Crystal record: MgMn2HgSTe3 (Pm)

This crystal was derived from MgZn3STe3 (Pm; itself made from ZnTe by substitution) by replacing 33.3% of the Zn by Hg in an ordered pattern, then replacing Zn by Mn.

The geometry is from r2SCAN (VASP, 500 eV cutoff) under symmetry constraints. Single-point runs followed with PBEsol+SOC (VASP). Values from PBEsol (VASP) follow a separate relaxation.

Computing times, on virtual CPUs of a shared Intel Xeon server
Method | k-points | One run
r2SCAN (VASP) | 5×8×5 | not given
r2SCAN (GPAW) | 5×8×5 | 8.6 min on 8 CPUs
PBEsol (VASP) | 5×8×5 | not given
PBEsol+SOC (VASP) | 5×8×5 | not given
MVS (VASP) | 5×8×5 | not given
HSE06 (VASP) | 3×5×3 | not given
One run is the wall time to compute the 8-atom cell from scratch, at fixed geometry with those k-points, plus any analysis of its bands, orbitals and charges, which differs between methods.

The formation energy's elemental references include antiferromagnetic fcc Mn and the S8 molecule. The density of states is a broadened average over interpolated bands, and can be 20% or more from the value at the Fermi level itself. Bulk MgMn2HgSTe3 was computed with parallel spins. At its relaxed geometry under PBEsol, the lower of two antiparallel starts ends about 120 meV per magnetic atom lower, so the moment, gap and stability given are not the ground state's.

The crystal is monoclinic (Pm). Its primitive cell in extended XYZ format, in Å:
8
Lattice="7.6253 0 0.0532 0 4.4662 0 -2.4919 0 7.1885" pbc="T T T"
Mg 3.635 2.233 5.308
S 1.321 2.233 4.487
Hg 0.07 0 5.397
Mn 1.307 2.233 2.079
Mn 5.177 0 1.753
Te 2.56 0 1.03
Te 5.061 0 4.449
Te 6.461 2.233 0.895

At 0 K, the machine-learned potential PET-OMat-S finds no imaginary vibration in a supercell of 16 atoms.

Formation energy (eV/atom): r2SCAN gives −0.646, PBEsol gives −0.242
Spin moment per atom (μB): r2SCAN gives 1.25, PBEsol gives 1.23, PBEsol+SOC gives 1.24
Volume per atom (Å³): r2SCAN gives 30.68, PBEsol gives 29.48
Density of states at E_F (states/eV per atom): r2SCAN gives 0.04, PBEsol gives 0.14, PBEsol+SOC gives 0.10

It has no band gap in r2SCAN, and the states at the Fermi level are mainly Te p and Mn d. MVS in the program VASP disagrees on the band gap, giving 0.72 eV.